Relaxed structures: TiB2

A uniaxial stress strained TiB2 along [1-100]. Positive strain is tensile. The atoms and the rest of the lattice relaxed, so that the only stress is the imposed one.

TiB2 (P6/mmm), -2.4% uniaxial strain along [1-100], relaxed in PBEsol (our DFT code):
{"group": "Cmmm", "cell": {"a": 3.023, "b": 5.101, "c": 3.202}, "sites": [["B", "4j", 0, 0.3327, 0.5], ["Ti", "2a", 0, 0, 0]]}

TiB2 (P6/mmm), -2.4% uniaxial strain along [1-100], relaxed in r2SCAN (our DFT code):
{"group": "Cmmm", "cell": {"a": 3.03, "b": 5.114, "c": 3.238}, "sites": [["B", "4j", 0, 0.3328, 0.5], ["Ti", "2a", 0, 0, 0]]}

TiB2 (P6/mmm), -1.2% uniaxial strain along [1-100], relaxed in PBEsol (our DFT code):
{"group": "Cmmm", "cell": {"a": 3.02, "b": 5.164, "c": 3.193}, "sites": [["B", "4j", 0, 0.333, 0.5], ["Ti", "2a", 0, 0, 0]]}

TiB2 (P6/mmm), -1.2% uniaxial strain along [1-100], relaxed in r2SCAN (our DFT code):
{"group": "Cmmm", "cell": {"a": 3.027, "b": 5.177, "c": 3.23}, "sites": [["B", "4j", 0, 0.3331, 0.5], ["Ti", "2a", 0, 0, 0]]}

TiB2 (P6/mmm), +1.2% uniaxial strain along [1-100], relaxed in PBEsol (our DFT code):
{"group": "Cmmm", "cell": {"a": 3.015, "b": 5.289, "c": 3.177}, "sites": [["B", "4j", 0, 0.3335, 0.5], ["Ti", "2a", 0, 0, 0]]}

TiB2 (P6/mmm), +1.2% uniaxial strain along [1-100], relaxed in r2SCAN (our DFT code):
{"group": "Cmmm", "cell": {"a": 3.023, "b": 5.303, "c": 3.214}, "sites": [["B", "4j", 0, 0.3335, 0.5], ["Ti", "2a", 0, 0, 0]]}

TiB2 (P6/mmm), +2.4% uniaxial strain along [1-100], relaxed in PBEsol (our DFT code):
{"group": "Cmmm", "cell": {"a": 3.013, "b": 5.352, "c": 3.17}, "sites": [["B", "4j", 0, 0.3337, 0.5], ["Ti", "2a", 0, 0, 0]]}

TiB2 (P6/mmm), +2.4% uniaxial strain along [1-100], relaxed in PBE (VASP):
{"group": "Cmmm", "cell": {"a": 3.028, "b": 5.38, "c": 3.21}, "sites": [["B", "4j", 0, 0.3336, 0.5], ["Ti", "2a", 0, 0, 0]]}

TiB2 (P6/mmm), +2.4% uniaxial strain along [1-100], other dimensions held, relaxed in PBEsol (our DFT code):
{"group": "Cmmm", "cell": {"a": 3.018, "b": 5.352, "c": 3.184}, "sites": [["B", "4j", 0, 0.3337, 0.5], ["Ti", "2a", 0, 0, 0]]}

TiB2 (P6/mmm), +2.4% uniaxial strain along [1-100], other dimensions held, relaxed in r2SCAN (our DFT code):
{"group": "Cmmm", "cell": {"a": 3.025, "b": 5.365, "c": 3.222}, "sites": [["B", "4j", 0, 0.3335, 0.5], ["Ti", "2a", 0, 0, 0]]}
